Computed properties of Y2Sc4In2PN (I4/mmm)

Y2Sc4In2PN was built from YSc2InN (P4/mmm) by replacing 50% of the N by P in an ordered pattern.

Method
We optimised the atoms and lattice with plane-wave r2SCAN in our DFT code, keeping the symmetry. For comparison we relaxed it with the hybrid HSE06 (our DFT code), PBEsol (our DFT code) and the machine-learned potential SevenNet-l3i5.

Computing times, on virtual CPUs of a shared AMD EPYC server
Method | k-points | One run
r2SCAN (our DFT code) | 6×6×6 | 55 s on 1 CPU
r2SCAN (VASP) | 6×6×6 | not given
PBEsol (our DFT code) | 6×6×6 | 30 s on 1 CPU
MS-B86bl (VASP) | 6×6×6 | not given
r2SCAN+D3(BJ)-ATM (our DFT code) | 6×6×6 | 30 s on 1 CPU
HSE06 (our DFT code) | 6×6×6 | 40 s on 8 CPUs
HISS (our DFT code) | 6×6×6 | 42 s on 8 CPUs
SevenNet-l3i5 | n/a | under 1 s on 1 CPU
One run is the wall time to compute the 10-atom cell from scratch, at fixed geometry with those k-points, plus any analysis of its bands, orbitals and charges, which differs between methods.

The formation energy's elemental references include orthorhombic P. HSE06 tends to make a metal's bands too wide and its moments too large, so a GGA is often nearer to measurement. The density of states is a broadened average over interpolated bands, and can be 20% or more from the value at the Fermi level itself.

Structure
Tetragonal, I4/mmm (No. 139), with a = 6.649 Å, c = 9.965 Å
P 2a (0, 0, 0)
N 2b (0, 0, 1/2)
Sc 8h (0.265, 0.265, 0)
Y 4e (0, 0, 0.262)
In 4d (0, 1/2, 1/4)

Properties
Formation energy (eV/atom): r2SCAN gives −1.064, HSE06 gives −1.029, PBEsol gives −0.982, SevenNet-l3i5 gives −0.951
Volume per atom (Å³): r2SCAN gives 22.03, HSE06 gives 21.91, PBEsol gives 21.39, SevenNet-l3i5 gives 21.99
Bulk modulus (GPa): HSE06 gives 86, PBEsol gives 87
Density of states within 0.4 eV of E_F (states/eV per atom): r2SCAN gives 0.50, HSE06 gives 0.43, PBEsol gives 0.50
Shear modulus (GPa): HSE06 gives 60, PBEsol gives 58
Debye temperature from elasticity (K): HSE06 gives 415, PBEsol gives 407

It has no band gap in r2SCAN, and the states at the Fermi level are mainly Sc d and Y d. It has none in HSE06 or HISS either.

Stability
At 0 K, r2SCAN finds no imaginary vibration at the zone centre, though SevenNet-l3i5 finds it unstable, with imaginary vibration at the zone centre (down to 72i cm⁻¹).